Nb2IrCo3 (P63/mmc)

The starting structure is a calculated one from the Alexandria database (agm002333391).

We optimised the atoms and lattice with plane-wave r2SCAN in our DFT code, keeping the symmetry. We then ran the hybrid HSE06 (our DFT code) on the result. For comparison we relaxed it with PBEsol (our DFT code) and the machine-learned potential MACE-MPA-0.

Computing times, on virtual CPUs of a shared AMD EPYC server
Method | k-points | One run
r2SCAN (our DFT code) | 8×8×4 | 55 s on 1 CPU
r2SCAN (VASP) | 8×8×4 | not given
PBEsol (our DFT code) | 8×8×4 | 33 s on 1 CPU
r2SCAN+rVV10 (our DFT code) | 8×8×4 | 38 s on 1 CPU
HSE06 (our DFT code) | 8×8×4 | 60 s on 8 CPUs
HSE12s (our DFT code) | 8×8×4 | 80 s on 8 CPUs
MACE-MPA-0 | n/a | under 1 s on 1 CPU
One run is the wall time to compute the 12-atom cell from scratch, at fixed geometry with those k-points, plus any analysis of its bands, orbitals and charges, which differs between methods.

The properties listed below are for a state with no moment on Co. HSE06 tends to make a metal's bands too wide and its moments too large, so a GGA is often nearer to measurement. The density of states is a broadened average over interpolated bands, and can be 20% or more from the value at the Fermi level itself.

The crystal is hexagonal (P63/mmc). Its primitive cell in POSCAR format:
Nb2IrCo3
1.0
4.77 0 0
-2.385 4.131 0
0 0 8.0728
Co Nb Ir
6 4 2
Direct
0.8294 0.6587 0.25
0.1706 0.3413 0.75
0.1706 0.8294 0.75
0.8294 0.1706 0.25
0.3413 0.1706 0.25
0.6587 0.8294 0.75
0.3333 0.6667 0.0763
0.6667 0.3333 0.9237
0.6667 0.3333 0.5763
0.3333 0.6667 0.4237
0 0 0
0 0 0.5

Property | r2SCAN | HSE06 | PBEsol | MACE-MPA-0
Formation energy (eV/atom) | −0.162 | n/a | −0.297 | −0.268
Volume per atom (Å³) | 13.26 | n/a | 13.07 | 13.59
Bulk modulus (GPa) | n/a | n/a | 274 | 234
Density of states within 0.4 eV of E_F (states/eV per atom) | 1.24 | 0.77 | 1.30 | n/a
Shear modulus (GPa) | n/a | n/a | 100 | 81
Debye temperature from elasticity (K) | n/a | n/a | 415 | 376

It has no band gap in r2SCAN, and the states at the Fermi level are mainly Co d and Nb d. It has none in HSE06 or HSE12s either.

At 0 K, PBEsol finds no imaginary vibration at the zone centre.